Relaxed structures: Ba3SiO

In Ba3SiO, every O atom was replaced by S or Se. Each began in the structure of Ba3SiO, and the atoms and the lattice relaxed within its symmetry.

Ba3SiO (Pm-3m), unstable to distortion according to a learned potential, relaxed in PBE (VASP):
{"group": "Pm-3m", "cell": {"a": 5.421}, "sites": [["Ba", "3c", 0, 0.5, 0.5], ["O", "1b", 0.5, 0.5, 0.5], ["Si", "1a", 0, 0, 0]]}

Ba3SiS (Pm-3m), unstable to distortion according to a learned potential, relaxed in PBE (VASP):
{"group": "Pm-3m", "cell": {"a": 5.975}, "sites": [["Ba", "3c", 0, 0.5, 0.5], ["S", "1b", 0.5, 0.5, 0.5], ["Si", "1a", 0, 0, 0]]}
